Relaxed structures: GeSeS

In GeSeS, every Ge atom was replaced by Si, Ti, Sn or Pb. Each began in the structure of GeSeS, and the atoms and the lattice relaxed within its symmetry.

GeSeS (P-4m2), relaxed in rev-vdW-DF2 (VASP):
{"group": "P-4m2", "cell": {"a": 3.61, "c": 11.01}, "sites": [["Ge", "1b", 0.5, 0.5, 0], ["Ge", "1d", 0, 0, 0.5], ["S", "2g", 0, 0.5, 0.6274], ["Se", "2g", 0, 0.5, 0.142]]}

GeSeS (P-4m2), relaxed in r2SCAN+D3(BJ) (VASP):
{"group": "P-4m2", "cell": {"a": 3.574, "c": 11.195}, "sites": [["Ge", "1b", 0.5, 0.5, 0], ["Ge", "1d", 0, 0, 0.5], ["S", "2g", 0, 0.5, 0.6233], ["Se", "2g", 0, 0.5, 0.1372]]}

GeSeS (P-4m2), relaxed in vdW-DF-cx (SIESTA):
{"group": "P-4m2", "cell": {"a": 3.639, "c": 11.022}, "sites": [["Ge", "1b", 0.5, 0.5, 0], ["Ge", "1d", 0, 0, 0.5], ["S", "2g", 0, 0.5, 0.6296], ["Se", "2g", 0, 0.5, 0.1439]]}

SiSeS (P-4m2), relaxed in rev-vdW-DF2 (VASP):
{"group": "P-4m2", "cell": {"a": 3.478, "c": 11.223}, "sites": [["S", "2g", 0, 0.5, 0.6185], ["Se", "2g", 0, 0.5, 0.1339], ["Si", "1b", 0.5, 0.5, 0], ["Si", "1d", 0, 0, 0.5]]}

SiSeS (P-4m2), relaxed in r2SCAN+D3(BJ) (VASP):
{"group": "P-4m2", "cell": {"a": 3.458, "c": 11.306}, "sites": [["S", "2g", 0, 0.5, 0.6157], ["Se", "2g", 0, 0.5, 0.1306], ["Si", "1b", 0.5, 0.5, 0], ["Si", "1d", 0, 0, 0.5]]}

TiSeS (P-4m2), unstable to distortion according to a learned potential, relaxed in rev-vdW-DF2 (VASP):
{"group": "P-4m2", "cell": {"a": 3.701, "c": 11.254}, "sites": [["S", "2g", 0, 0.5, 0.619], ["Se", "2g", 0, 0.5, 0.1361], ["Ti", "1b", 0.5, 0.5, 0], ["Ti", "1d", 0, 0, 0.5]]}

TiSeS (P-4m2), unstable to distortion according to a learned potential, relaxed in r2SCAN+D3(BJ) (VASP):
{"group": "P-4m2", "cell": {"a": 3.707, "c": 11.231}, "sites": [["S", "2g", 0, 0.5, 0.6179], ["Se", "2g", 0, 0.5, 0.1345], ["Ti", "1b", 0.5, 0.5, 0], ["Ti", "1d", 0, 0, 0.5]]}

SnSeS (P-4m2), relaxed in rev-vdW-DF2 (VASP):
{"group": "P-4m2", "cell": {"a": 3.88, "c": 10.962}, "sites": [["S", "2g", 0, 0.5, 0.638], ["Se", "2g", 0, 0.5, 0.1533], ["Sn", "1b", 0.5, 0.5, 0], ["Sn", "1d", 0, 0, 0.5]]}

SnSeS (P-4m2), relaxed in r2SCAN+D3(BJ) (VASP):
{"group": "P-4m2", "cell": {"a": 3.842, "c": 11.22}, "sites": [["S", "2g", 0, 0.5, 0.6326], ["Se", "2g", 0, 0.5, 0.1474], ["Sn", "1b", 0.5, 0.5, 0], ["Sn", "1d", 0, 0, 0.5]]}

PbSeS (P-4m2), unstable to distortion according to a learned potential, relaxed in rev-vdW-DF2 (VASP):
{"group": "P-4m2", "cell": {"a": 4.191, "c": 9.606}, "sites": [["Pb", "1b", 0.5, 0.5, 0], ["Pb", "1d", 0, 0, 0.5], ["S", "2g", 0, 0.5, 0.6609], ["Se", "2g", 0, 0.5, 0.1775]]}

PbSeS (P-4m2), unstable to distortion according to a learned potential, relaxed in r2SCAN+D3(BJ) (VASP) (doubtful: it relaxed to a cell whose proportions differ from the given one's by over 8%):
{"group": "P-4m2", "cell": {"a": 4.062, "c": 10.298}, "sites": [["Pb", "1b", 0.5, 0.5, 0], ["Pb", "1d", 0, 0, 0.5], ["S", "2g", 0, 0.5, 0.649], ["Se", "2g", 0, 0.5, 0.1644]]}

PbSeS (P-4m2), unstable to distortion according to a learned potential, relaxed in vdW-DF-cx (SIESTA) (doubtful: it relaxed to a cell whose proportions differ from the given one's by over 8%):
{"group": "P-4m2", "cell": {"a": 4.351, "c": 8.936}, "sites": [["Pb", "1b", 0.5, 0.5, 0], ["Pb", "1d", 0, 0, 0.5], ["S", "2g", 0, 0.5, 0.6724], ["Se", "2g", 0, 0.5, 0.1892]]}

SiSeS (P-4m2), held on the lattice of GeSeS, relaxed in rev-vdW-DF2 (VASP):
{"group": "P-4m2", "cell": {"a": 3.61, "c": 11.009}, "sites": [["S", "2g", 0, 0.5, 0.6177], ["Se", "2g", 0, 0.5, 0.1339], ["Si", "1b", 0.5, 0.5, 0], ["Si", "1d", 0, 0, 0.5]]}

SiSeS (P-4m2), held on the lattice of GeSeS, relaxed in r2SCAN+D3(BJ) (VASP):
{"group": "P-4m2", "cell": {"a": 3.574, "c": 11.195}, "sites": [["S", "2g", 0, 0.5, 0.6141], ["Se", "2g", 0, 0.5, 0.1296], ["Si", "1b", 0.5, 0.5, 0], ["Si", "1d", 0, 0, 0.5]]}
